Computed properties of CrAl2Ga2 (Fmmm)

CrAl2Ga2 was modelled from CrGa4 (Im-3m) by replacing 50% of the Ga by Al in an ordered pattern.

Our DFT code relaxed the cell in r2SCAN, with our DFT code's soft PAW datasets, plane waves to 500 eV, Gaussian smearing of 0.1 eV. A copy was also relaxed with the hybrid HSE06 (our DFT code), PBEsol (our DFT code) and the machine-learned potential SevenNet-0.

Computing times, on virtual CPUs of a shared AMD EPYC server
Method | k-points | One run
r2SCAN (our DFT code) | 9×9×9 | 50 s on 1 CPU
r2SCAN (GPAW) | 9×9×9 | not given
PBEsol (our DFT code) | 9×9×9 | 35 s on 1 CPU
SCAN (GPAW) | 9×9×9 | not given
HSE06 (our DFT code) | 9×9×9 | 41 s on 6 CPUs
HISS (our DFT code) | 9×9×9 | 51 s on 6 CPUs
SevenNet-0 | n/a | under 1 s on 1 CPU
One run is the wall time to compute the 5-atom cell from scratch, at fixed geometry with those k-points, plus any analysis of its bands, orbitals and charges, which differs between methods.

The properties listed below are for a state with no moment on Cr.

data_CrAl2Ga2
_symmetry_space_group_name_H-M 'Fmmm'
_symmetry_Int_Tables_number 69
_cell_length_a 5.65
_cell_length_b 7.885
_cell_length_c 7.989
_cell_angle_alpha 90
_cell_angle_beta 90
_cell_angle_gamma 90
loop_
_atom_site_label
_atom_site_fract_x
_atom_site_fract_y
_atom_site_fract_z
Cr1 0 0 0
Al1 0.25 0 0.25
Ga1 0.25 0.25 0

At 0 K, r2SCAN finds no imaginary vibration at the zone centre.

Property | r2SCAN | HSE06 | PBEsol | SevenNet-0
Formation energy (eV/atom) | −0.039 | 0.075 | −0.084 | −0.134
Volume per atom (Å³) | 17.79 | 17.65 | 17.60 | 17.88
Bulk modulus (GPa) | n/a | 101 | 97 | 109
Shear modulus (GPa) | n/a | 76 | 72 | 44
Debye temperature from elasticity (K) | n/a | 511 | 497 | 397

It has no band gap in r2SCAN. It has none in HSE06 or HISS either.